Relaxed structures: Ge2Si5

One point defect at a time was put into Ge2Si5: Ge vacancy (site 1 of 4); Ge vacancy (site 2 of 4). The perfect cell has 42 atoms. Its lattice was held, and the atoms relaxed.

Ge2Si5 (Cm), relaxed in r2SCAN (VASP):
{"group": "Cm", "cell": {"a": 6.736, "b": 3.889, "c": 22.326, "beta": 95.77}, "sites": [["Ge", "2a", 0.0347, 0, 0.1051], ["Ge", "2a", 0.2497, 0.5, 0.2493], ["Ge", "2a", 0.2866, 0.5, 0.3599], ["Ge", "2a", 0.4288, 0.5, 0.7856], ["Si", "2a", 0.0008, 0.5, 0.5022], ["Si", "2a", 0.071, 0, 0.2131], ["Si", "2a", 0.1077, 0.5, 0.8223], ["Si", "2a", 0.1427, 0.5, 0.9281], ["Si", "2a", 0.179, 0, 0.5368], ["Si", "2a", 0.2144, 0, 0.6429], ["Si", "2a", 0.3209, 0, 0.9626], ["Si", "2a", 0.3558, 0, 0.0684], ["Si", "2a", 0.3926, 0.5, 0.6774], ["Si", "2a", 0.4654, 0, 0.3963]]}

Ge2Si5 (started in Cm), relaxed in PBEsol (Quantum ESPRESSO) (doubtful: it relaxed to a cell whose proportions differ from the given one's by over 8%):
{"group": "R3m", "cell": {"a": 3.885, "c": 66.547}, "sites": [["Ge", "3a", 0, 0, 0.035], ["Ge", "3a", 0, 0, 0.7498], ["Ge", "3a", 0, 0, 0.7867], ["Ge", "3a", 0, 0, 0.9285], ["Si", "3a", 0, 0, 0.071], ["Si", "3a", 0, 0, 0.1789], ["Si", "3a", 0, 0, 0.2143], ["Si", "3a", 0, 0, 0.3208], ["Si", "3a", 0, 0, 0.3561], ["Si", "3a", 0, 0, 0.4655], ["Si", "3a", 0, 0, 0.5008], ["Si", "3a", 0, 0, 0.6074], ["Si", "3a", 0, 0, 0.6426], ["Si", "3a", 0, 0, 0.8924]]}

A neutral Ge vacancy (site 1 of 4) in Ge2Si5 (Cm), 42-atom cell, relaxed in r2SCAN (VASP):
41
Lattice="5.8337 -3.3681 0 5.8337 3.3681 0 -1.9446 1.1227 22.2131" pbc="T T T"
Si 1.941 1.148 0.699
Si 5.85 1.113 0.704
Si 9.699 1.113 0.699
Si 1.942 -1.11 1.48
Si 5.821 -1.127 1.48
Si 3.894 2.242 1.48
Si 1.943 -1.114 3.85
Si 5.825 -1.126 3.85
Si 3.893 2.243 3.85
Ge 3.888 0.001 4.686
Ge 7.776 0.001 4.67
Ge 5.832 3.368 4.686
Si 3.891 0 7.108
Si 7.778 0 7.097
Si 5.835 3.366 7.108
Si 1.946 1.123 7.881
Si 5.836 1.121 7.89
Si 9.723 1.121 7.881
Si 1.947 1.123 10.257
Si 5.837 1.121 10.271
Si 9.724 1.12 10.257
Si 1.954 -1.12 11.046
Si 5.836 -1.132 11.046
Si 3.887 2.247 11.047
Si 1.953 -1.122 13.419
Si 5.838 -1.131 13.419
Si 3.892 2.244 13.42
Ge 3.917 0.01 14.259
Ge 7.761 0.01 14.252
Ge 5.839 3.339 14.259
Ge 7.599 0.104 16.741
Ge 4.069 0.095 16.752
Ge 5.842 3.164 16.752
Si 1.949 1.127 17.403
Si 9.721 1.116 17.403
Si 5.825 1.128 19.655
Ge 1.94 1.127 19.786
Ge 9.717 1.124 19.786
Si 5.828 -1.064 20.534
Si 3.93 2.222 20.54
Si 7.725 2.221 20.534

A neutral Ge vacancy (site 1 of 4) in Ge2Si5 (Cm), 42-atom cell, relaxed in PBEsol (Quantum ESPRESSO) (doubtful: it relaxed to a cell whose proportions differ from the given one's by over 8%):
41
Lattice="5.8271 -3.3643 0 5.8271 3.3643 0 -1.9424 1.1214 22.1824" pbc="T T T"
Si 5.847 1.11 0.663
Si 9.677 1.109 0.656
Si 1.935 1.158 0.656
Si 1.936 -1.1 1.447
Si 5.806 -1.127 1.447
Si 3.891 2.239 1.448
Si 1.94 -1.109 3.821
Si 5.815 -1.126 3.821
Si 3.89 2.24 3.823
Ge 3.883 0.003 4.678
Ge 7.766 0.002 4.653
Ge 5.824 3.364 4.678
Si 3.888 0.001 7.103
Si 7.769 0.001 7.086
Si 5.828 3.361 7.103
Si 1.944 1.124 7.882
Si 5.83 1.12 7.898
Si 9.711 1.119 7.882
Si 1.946 1.121 10.261
Si 5.833 1.118 10.285
Si 9.714 1.118 10.261
Si 1.955 -1.117 11.063
Si 5.829 -1.135 11.063
Si 3.882 2.245 11.061
Si 1.961 -1.119 13.439
Si 5.835 -1.139 13.439
Si 3.887 2.242 13.437
Ge 3.924 0.012 14.297
Ge 7.751 0.011 14.283
Ge 5.836 3.324 14.297
Ge 4.172 0.156 16.814
Ge 7.508 0.151 16.79
Ge 5.836 3.038 16.814
Si 1.949 1.12 17.344
Si 9.717 1.117 17.344
Si 5.81 1.131 19.465
Ge 1.934 1.128 19.731
Ge 9.702 1.126 19.731
Si 5.816 -1.037 20.456
Si 3.94 2.211 20.466
Si 7.691 2.21 20.456

A neutral Ge vacancy (site 2 of 4) in Ge2Si5 (Cm), 42-atom cell, relaxed in r2SCAN (VASP):
41
Lattice="5.8337 -3.3681 0 5.8337 3.3681 0 -1.9446 1.1227 22.2131" pbc="T T T"
Si 3.845 -2.22 0.788
Si 1.859 1.15 0.772
Si 5.767 1.183 0.772
Si 1.887 -1.09 1.556
Si 5.772 -1.074 1.559
Si 3.816 2.275 1.559
Si 1.893 -1.093 3.928
Si 5.778 -1.083 3.93
Si 3.827 2.273 3.93
Ge -0.056 0.032 4.751
Ge 3.833 0.031 4.766
Ge 7.724 0.033 4.766
Si -0.046 0.026 7.18
Si 3.844 0.024 7.189
Si 7.734 0.027 7.189
Si 3.847 -2.221 7.972
Si 1.9 1.148 7.964
Si 5.79 1.149 7.964
Si 1.908 1.144 10.341
Si 5.797 1.143 10.341
Si 3.855 -2.226 10.353
Si 1.905 -1.1 11.126
Si 5.805 -1.099 11.134
Si 3.854 2.259 11.134
Si 1.915 -1.106 13.498
Si 5.807 -1.1 13.508
Si 3.856 2.257 13.508
Ge -0.048 0.028 14.34
Ge 3.856 -0.009 14.35
Ge 7.77 0.033 14.35
Ge 3.859 -0.168 16.844
Si -0.094 0.055 16.754
Ge 7.909 0.11 16.844
Si 1.876 1.124 17.482
Si 5.799 1.181 17.482
Ge 3.803 -2.196 19.644
Ge 1.864 1.158 19.866
Ge 5.763 1.175 19.866
Si 1.898 -1.096 20.631
Si 5.728 -1.092 20.607
Si 3.81 2.322 20.607

A neutral Ge vacancy (site 2 of 4) in Ge2Si5 (Cm), 42-atom cell, relaxed in PBEsol (Quantum ESPRESSO) (doubtful: it relaxed to a cell whose proportions differ from the given one's by over 8%):
41
Lattice="5.8271 -3.3643 0 5.8271 3.3643 0 -1.9424 1.1214 22.1824" pbc="T T T"
Si 7.679 -2.219 0.745
Si 5.761 1.188 0.745
Si 3.847 -2.221 0.764
Si 1.889 -1.091 1.534
Si 5.766 -1.068 1.538
Si 3.808 2.269 1.538
Si 1.893 -1.093 3.911
Si 5.773 -1.079 3.913
Si 3.821 2.269 3.913
Ge -0.056 0.032 4.735
Ge 3.829 0.029 4.758
Ge 7.716 0.033 4.758
Si -0.047 0.027 7.169
Si 3.839 0.024 7.184
Si 7.726 0.028 7.184
Si 3.842 -2.218 7.974
Si 1.896 1.146 7.959
Si 5.783 1.149 7.959
Si 1.904 1.143 10.339
Si 5.79 1.144 10.339
Si 3.849 -2.222 10.361
Si 1.899 -1.096 11.132
Si 5.799 -1.095 11.136
Si 3.848 2.254 11.136
Si 1.907 -1.101 13.509
Si 5.803 -1.098 13.514
Si 3.852 2.252 13.514
Ge -0.055 0.032 14.359
Ge 3.853 -0.013 14.362
Ge 7.765 0.034 14.362
Si -0.196 0.113 16.787
Ge 3.864 -0.256 16.869
Ge 7.981 0.146 16.869
Si 1.871 1.114 17.433
Si 5.798 1.186 17.433
Ge 3.804 -2.196 19.504
Ge 1.865 1.154 19.819
Ge 5.761 1.172 19.819
Si 5.712 -1.1 20.547
Si 3.809 2.332 20.547
Si 1.915 -1.105 20.573
